Hexagonal Y3RhAgPdGa3 from first principles

Y3RhAgPdGa3 was modelled from Sc3RhPd2Ga3 (P-62m) by replacing Sc by Y, then replacing 50% of the Pd by Ag in an ordered pattern.

How was it computed?
Structure relaxed by r2SCAN in our DFT code. Relaxed separately: the hybrid HSE06 (our DFT code) and PBEsol (our DFT code).

Computing times, on virtual CPUs of a shared AMD EPYC server
Method | k-points | One run
r2SCAN (our DFT code) | 5×5×8 | 59 s on 1 CPU
PBEsol (our DFT code) | 5×5×8 | 32 s on 1 CPU
LAK (VASP) | 5×5×8 | not given
HSE06 (our DFT code) | 5×5×8 | 76 s on 6 CPUs
One run is the wall time to compute the 9-atom cell from scratch, at fixed geometry with those k-points, plus any analysis of its bands, orbitals and charges, which differs between methods.

r2SCAN: This metal's shear constants change too much with the k-mesh or smearing to give. HSE06 tends to make a metal's bands too wide and its moments too large, so a GGA is often nearer to measurement. The density of states is a broadened average over interpolated bands, and can be 20% or more from the value at the Fermi level itself.

Where are the atoms?
The crystal is hexagonal (P-6). Its primitive cell in JSON:
{"lattice_angstrom": [[7.351, 0.0, 0.0], [-3.6755, 6.3662, 0.0], [0.0, 0.0, 3.8132]], "species": ["Y", "Y", "Y", "Ga", "Ga", "Ga", "Rh", "Ag", "Pd"], "fractional": [[0.0092, 0.6013, 0.0], [0.5921, 0.9908, 0.0], [0.3987, 0.4079, 0.0], [0.0026, 0.2469, 0.5], [0.2443, 0.9974, 0.5], [0.7531, 0.7557, 0.5], [0.0, 0.0, 0.0], [0.6667, 0.3333, 0.5], [0.3333, 0.6667, 0.5]]}

What does the calculation predict?
Property | r2SCAN | HSE06 | PBEsol
Formation energy (eV/atom) | −0.777 | −0.843 | −0.754
Volume per atom (Å³) | 19.83 | 19.91 | 19.30
Density of states within 0.4 eV of E_F (states/eV per atom) | 0.67 | 0.58 | 0.70

It has no band gap in r2SCAN. It has none in HSE06 either.

What is known of its stability?
At 0 K, the machine-learned potential MACE-MPA-0 finds no imaginary vibration in a supercell of 18 atoms.